Crystal record: Na4CuVO5 (Cmcm)

The starting structure is that of Na4AuCoO5 (Cmcm), with Co replaced by V, and Au replaced by Cu.

Method
VASP relaxed the atoms and the lattice in PBE+U, with PBE PAW potentials (O, Na_pv, V_pv, Cu), a 520 eV cutoff, Gaussian smearing of 0.05 eV, U = 3.25 eV on V d and 5×5×2 k-points along the computed cell's own vectors. r2SCAN was run once at that geometry, with no U, from the same starting spins. The spins are collinear and spin–orbit coupling is left out, so no moment has an orbital part. An atom's moment is the part within a sphere round it, so the atoms' moments needn't add up to the cell's. In a test, such moments on V to Ni lay typically 0.2 to 0.4 μB from measured ordered moments. In a test, a search of spin orders like the one below ended with antiparallel spins for three in four known antiferromagnets, and with parallel ones for seven in eight ferromagnets.

Computing times, on virtual CPUs of a shared server
Method | k-points | Work | Runs | Total CPU time
PBE+U (VASP) | 5×5×2 | 1 cell of 22 atoms, relaxed | 4 | 86 min
r2SCAN (VASP) | 5×5×2 | 1 cell of 22 atoms, fixed geometry | 1 | 62 min
A total includes any relaxation, mostly from another method's geometry, and further runs for band edges, spin states, other properties or references, whose cells and meshes can differ.

The PBE+U formation energy is against the pure elements, each relaxed by the same method but with no U on V. It includes the fitted corrections of Wang et al. (2021) that the Materials Project uses: −0.687 eV for each O and −1.700 eV for each V. In a test on known compounds, such values lay typically 0.05 eV per atom from measured enthalpies, and over 0.18 in one case of ten. It doesn't show whether the crystal is stable against other compounds.

Structure
The crystal is orthorhombic (Cmcm). Its 22-atom cell in JSON:
{"lattice_angstrom": [[4.8169, -2.8992, 0.0], [4.8169, 2.8992, 0.0], [0.0, 0.0, 10.2735]], "species": ["O", "O", "O", "O", "O", "O", "O", "O", "O", "O", "Na", "Na", "Na", "Na", "Na", "Na", "Na", "Na", "V", "V", "Cu", "Cu"], "fractional": [[0.7145, 0.0165, 0.6183], [0.9835, 0.2855, 0.8817], [0.0165, 0.7145, 0.3817], [0.0165, 0.7145, 0.1183], [0.5588, 0.4412, 0.25], [0.4412, 0.5588, 0.75], [0.2855, 0.9835, 0.3817], [0.9835, 0.2855, 0.6183], [0.2855, 0.9835, 0.1183], [0.7145, 0.0165, 0.8817], [0.0014, 0.3669, 0.25], [0.6331, 0.9986, 0.25], [0.6779, 0.6779, 0.0], [0.6779, 0.6779, 0.5], [0.3221, 0.3221, 0.0], [0.9986, 0.6331, 0.75], [0.3221, 0.3221, 0.5], [0.3669, 0.0014, 0.75], [0.257, 0.743, 0.25], [0.743, 0.257, 0.75], [0.0, 0.0, 0.0], [0.0, 0.0, 0.5]]}

Spin moments in μB, in the same order of atoms:
PBE+U: 0.09 0.09 0.09 0.09 −0.05 −0.05 0.09 0.09 0.09 0.09 0.00 0.00 0.00 0.00 0.00 0.00 0.00 0.00 1.01 1.01 0.54 0.54
r2SCAN: 0.10 0.10 0.10 0.10 −0.06 −0.06 0.10 0.10 0.10 0.10 0.00 0.00 0.00 0.00 0.00 0.00 0.00 0.00 0.97 0.97 0.59 0.59

Results
Net spin moment of the 22-atom cell: PBE+U gives 4.00 μB, r2SCAN gives 4.01 μB
Formation energy: PBE+U gives −1.872 eV/atom
Volume: PBE+U gives 13.04 Å³ per atom

In PBE+U the state given has parallel spins, and a gap at the computed k-points. Its spins started with sizes of 3 μB on V and 1 μB on Cu. The crystal was first relaxed from a start with parallel spins, and two other patterns of signs were then tried at that geometry. The first state is the one given. The nearest other had antiparallel spins that don't cancel, with a net moment of 2.00 μB for this cell, and lay 3 meV per atom of Cu or V above it. So small a difference leaves the true order open. The relaxation kept the symmetry of the atoms and their starting spins. Any distortions of under 0.02 Å were then averaged out.